Computed properties of NiAuAg2 (R3m)

NiAuAg2 was modelled from PtAuAg2 (R3m) by replacing Pt by Ni.

The DFT code relaxed the cell in PBEsol, with the DFT code's soft PAW datasets, plane waves to 420 eV, Gaussian smearing of 0.1 eV. A copy was also relaxed with the hybrid HSE06, the machine-learned potential MACE-MPA-0 and r2SCAN.

Computing times, on virtual CPUs of a shared AMD EPYC server
Method | k-points | One run
PBEsol | 14×14×14 | 2.3 min on 1 CPU
r2SCAN | 14×14×14 | 2.7 min on 1 CPU
HSE06 | 11×11×11 | 55 s on 16 CPUs
HSEsol | 11×11×11 | 66 s on 16 CPUs
MACE-MPA-0 | n/a | under 1 s on 1 CPU
PBEsol+DMFT (w2dynamics) | 14×14×14 | not given
One run is the wall time to compute the 4-atom cell from scratch, at fixed geometry with those k-points, plus any analysis of its bands, orbitals and charges, which differs between methods. DMFT's k-points and times are for primitive cells, which can have fewer atoms, and one run covers its bands and all the iterations of its loop.

HSE06 tends to make a metal's bands too wide and its moments too large, so a GGA is often nearer to measurement. The density of states is a broadened average over interpolated bands, and can be 20% or more from the value at the Fermi level itself. The spins were started parallel, and another order may lie lower.

data_NiAuAg2
_symmetry_space_group_name_H-M 'R3m'
_symmetry_Int_Tables_number 160
_cell_length_a 2.801
_cell_length_b 2.801
_cell_length_c 26.911
_cell_angle_alpha 90
_cell_angle_beta 90
_cell_angle_gamma 120
loop_
_atom_site_label
_atom_site_fract_x
_atom_site_fract_y
_atom_site_fract_z
Ag1 0 0 0.2563
Ag2 0 0 0.5011
Ni1 0 0 0.0006
Au1 0 0 0.7447

At 0 K, PBEsol finds no imaginary vibration at the zone centre, though MACE-MPA-0 finds it unstable, with imaginary vibration in a supercell of 64 atoms (down to 51i cm⁻¹). In PBEsol it is unstable against its elements.

Property | PBEsol | HSE06 | MACE-MPA-0 | r2SCAN
Formation energy (eV/atom) | 0.117 | n/a | 0.129 | 0.138
Spin moment per atom (μB) | 0.07 | 0.25 | n/a | 0.21
Volume per atom (Å³) | 15.24 | n/a | 16.35 | 15.84
Bulk modulus (GPa) | n/a | n/a | 104 | n/a
Density of states at E_F (states/eV per atom) | 0.62 | 0.29 | n/a | 0.61
Highest phonon at Γ (cm⁻¹) | 237 | n/a | 194 | 218

It has no band gap in PBEsol, and the states at the Fermi level are mainly Ni d. It has none in HSE06 or HSEsol either. Dynamical mean-field theory (PBEsol+DMFT in w2dynamics; U = 8.5 eV and J = 0.93 eV on Ni d) describes the paramagnet at 600 K. Such results depend on U and J. The paramagnet is a Fermi liquid. It has a mass enhancement of 2.5 and no large unscreened d moment.